Relaxed structures: ScAlO3

In ScAlO3, every Al atom was replaced by Ga, Y, In or Bi. Each began in the structure of ScAlO3, and the atoms and the lattice relaxed within its symmetry.

ScGaO3 (R3c), held on the lattice of ScAlO3, relaxed in PBE (VASP):
{"group": "R3c", "cell": {"a": 5.111, "c": 13.327}, "sites": [["Ga", "6a", 0, 0, 0.1452], ["O", "18b", 0.0217, 0.3819, 0.4142], ["Sc", "6a", 0, 0, 0.3622]]}
